Relaxed structures: GaN

One point defect at a time was put into GaN: N vacancy; Ga vacancy; Cu interstitial. The perfect cell has 32 atoms. Its lattice was held, and the atoms relaxed.

A neutral N vacancy in GaN (P42/mnm), 32-atom cell, relaxed in r2SCAN:
{"group": "Imm2", "cell": {"a": 7.733, "b": 12.73, "c": 7.733}, "sites": [["Ga", "4c", 0.1785, 0, 0.0001], ["Ga", "4c", 0.1823, 0.5, 0.9963], ["Ga", "4d", 0, 0.1251, 0.3204], ["Ga", "4d", 0, 0.1264, 0.6809], ["Ga", "4d", 0, 0.375, 0.3202], ["Ga", "4d", 0, 0.383, 0.6851], ["Ga", "8e", 0.1795, 0.2497, 0.0005], ["N", "2a", 0, 0, 0.1831], ["N", "2a", 0, 0, 0.8168], ["N", "2b", 0, 0.5, 0.1746], ["N", "4d", 0, 0.25, 0.1828], ["N", "4d", 0, 0.2529, 0.8178], ["N", "8e", 0.1819, 0.3759, 0.4997], ["N", "8e", 0.182, 0.1255, 0.4999]]}

A neutral N vacancy in GaN (P42/mnm), 32-atom cell, relaxed in PBEsol:
{"group": "Imm2", "cell": {"a": 7.736, "b": 12.732, "c": 7.736}, "sites": [["Ga", "4c", 0.1788, 0.5, 0], ["Ga", "4c", 0.1824, 0, 0.9966], ["Ga", "4d", 0, 0.1167, 0.6856], ["Ga", "4d", 0, 0.125, 0.3203], ["Ga", "4d", 0, 0.3736, 0.681], ["Ga", "4d", 0, 0.3749, 0.3199], ["Ga", "8e", 0.1798, 0.2503, 0.0005], ["N", "2a", 0, 0, 0.1748], ["N", "2b", 0, 0.5, 0.1826], ["N", "2b", 0, 0.5, 0.8169], ["N", "4d", 0, 0.2469, 0.8181], ["N", "4d", 0, 0.2499, 0.1825], ["N", "8e", 0.1816, 0.1241, 0.5], ["N", "8e", 0.1818, 0.3746, 0.4995]]}

A neutral N vacancy in GaN (P42/mnm), 32-atom cell, relaxed in r2SCAN+rVV10:
{"group": "Imm2", "cell": {"a": 7.712, "b": 12.715, "c": 7.712}, "sites": [["Ga", "4c", 0.1786, 0, 0.0001], ["Ga", "4c", 0.1821, 0.5, 0.9952], ["Ga", "4d", 0, 0.1251, 0.3203], ["Ga", "4d", 0, 0.1263, 0.6809], ["Ga", "4d", 0, 0.3752, 0.3201], ["Ga", "4d", 0, 0.3831, 0.686], ["Ga", "8e", 0.1797, 0.2496, 0.0006], ["N", "2a", 0, 0, 0.1833], ["N", "2a", 0, 0, 0.8166], ["N", "2b", 0, 0.5, 0.1743], ["N", "4d", 0, 0.25, 0.183], ["N", "4d", 0, 0.2528, 0.8176], ["N", "8e", 0.1819, 0.376, 0.5001], ["N", "8e", 0.1823, 0.1255, 0.4998]]}

A neutral Ga vacancy in GaN (P42/mnm), 32-atom cell, spin-polarized, relaxed in r2SCAN:
{"group": "Imm2", "cell": {"a": 7.733, "b": 12.73, "c": 7.733}, "sites": [["Ga", "2a", 0, 0, 0.8269], ["Ga", "2b", 0, 0.5, 0.1828], ["Ga", "2b", 0, 0.5, 0.8215], ["Ga", "4d", 0, 0.2494, 0.8202], ["Ga", "4d", 0, 0.2499, 0.176], ["Ga", "8e", 0.1792, 0.373, 0.5021], ["Ga", "8e", 0.181, 0.1232, 0.5023], ["N", "4c", 0.1805, 0.5, 0.0021], ["N", "4c", 0.1973, 0, 0.9749], ["N", "4d", 0, 0.1246, 0.6833], ["N", "4d", 0, 0.1343, 0.3285], ["N", "4d", 0, 0.3737, 0.3179], ["N", "4d", 0, 0.3749, 0.6836], ["N", "8e", 0.1823, 0.2508, 0.9997]]}

A neutral Ga vacancy in GaN (P42/mnm), 32-atom cell, spin-polarized, relaxed in PBEsol:
{"group": "Imm2", "cell": {"a": 7.736, "b": 12.732, "c": 7.736}, "sites": [["Ga", "2a", 0, 0, 0.1825], ["Ga", "2a", 0, 0, 0.8215], ["Ga", "2b", 0, 0.5, 0.8268], ["Ga", "4d", 0, 0.2506, 0.8202], ["Ga", "4d", 0, 0.2512, 0.1776], ["Ga", "8e", 0.1796, 0.1271, 0.5022], ["Ga", "8e", 0.1805, 0.3767, 0.5011], ["N", "4c", 0.1803, 0, 0.0022], ["N", "4c", 0.1977, 0.5, 0.9744], ["N", "4d", 0, 0.1251, 0.6833], ["N", "4d", 0, 0.1262, 0.318], ["N", "4d", 0, 0.3669, 0.3288], ["N", "4d", 0, 0.3755, 0.6835], ["N", "8e", 0.1818, 0.2492, 0.0002]]}

A neutral Ga vacancy in GaN (P42/mnm), 32-atom cell, spin-polarized, relaxed in r2SCAN+rVV10:
{"group": "Imm2", "cell": {"a": 7.712, "b": 12.715, "c": 7.712}, "sites": [["Ga", "2a", 0, 0, 0.8267], ["Ga", "2b", 0, 0.5, 0.1832], ["Ga", "2b", 0, 0.5, 0.8217], ["Ga", "4d", 0, 0.2493, 0.82], ["Ga", "4d", 0, 0.2499, 0.1761], ["Ga", "8e", 0.1795, 0.3729, 0.5026], ["Ga", "8e", 0.1809, 0.1231, 0.5016], ["N", "4c", 0.1805, 0.5, 0.0024], ["N", "4c", 0.1968, 0, 0.9761], ["N", "4d", 0, 0.1245, 0.6832], ["N", "4d", 0, 0.1333, 0.327], ["N", "4d", 0, 0.3737, 0.3181], ["N", "4d", 0, 0.3749, 0.6841], ["N", "8e", 0.1825, 0.251, 0.9996]]}

A neutral Cu interstitial in GaN (P42/mnm), 32-atom cell, relaxed in r2SCAN:
{"group": "C2/m", "cell": {"a": 10.936, "b": 12.73, "c": 7.733, "beta": 135.0}, "sites": [["Cu", "2c", 0, 0, 0.5], ["Ga", "4i", 0.0615, 0, 0.2661], ["Ga", "4i", 0.0742, 0.5, 0.3196], ["Ga", "8j", 0.0716, 0.2481, 0.315], ["Ga", "8j", 0.2357, 0.3725, 0.8066], ["Ga", "8j", 0.2469, 0.3727, 0.1741], ["N", "4i", 0.2376, 0.5, 0.6768], ["N", "4i", 0.2446, 0, 0.6792], ["N", "8j", 0.0619, 0.3746, 0.8177], ["N", "8j", 0.0721, 0.1262, 0.8352], ["N", "8j", 0.2424, 0.2494, 0.674]]}

A neutral Cu interstitial in GaN (P42/mnm), 32-atom cell, relaxed in PBEsol:
{"group": "C2/m", "cell": {"a": 10.941, "b": 12.732, "c": 7.736, "beta": 135.0}, "sites": [["Cu", "2c", 0, 0, 0.5], ["Ga", "4i", 0.0609, 0, 0.2645], ["Ga", "4i", 0.0744, 0.5, 0.319], ["Ga", "8j", 0.0713, 0.2481, 0.3137], ["Ga", "8j", 0.2346, 0.3725, 0.8052], ["Ga", "8j", 0.2481, 0.3727, 0.1755], ["N", "4i", 0.2369, 0.5, 0.6757], ["N", "4i", 0.2425, 0, 0.6765], ["N", "8j", 0.062, 0.3747, 0.819], ["N", "8j", 0.0726, 0.1263, 0.8368], ["N", "8j", 0.2414, 0.2494, 0.6724]]}

A neutral Cu interstitial in GaN (P42/mnm), 32-atom cell, relaxed in r2SCAN+rVV10:
{"group": "C2/m", "cell": {"a": 10.907, "b": 12.715, "c": 7.712, "beta": 135.0}, "sites": [["Cu", "2c", 0, 0, 0.5], ["Ga", "4i", 0.0616, 0, 0.2652], ["Ga", "4i", 0.074, 0.5, 0.3193], ["Ga", "8j", 0.0714, 0.248, 0.3144], ["Ga", "8j", 0.2351, 0.3725, 0.8062], ["Ga", "8j", 0.2472, 0.3727, 0.1749], ["N", "4i", 0.2366, 0.5, 0.6763], ["N", "4i", 0.2443, 0, 0.6782], ["N", "8j", 0.0616, 0.3745, 0.8183], ["N", "8j", 0.0721, 0.1261, 0.8352], ["N", "8j", 0.2419, 0.2495, 0.6735]]}
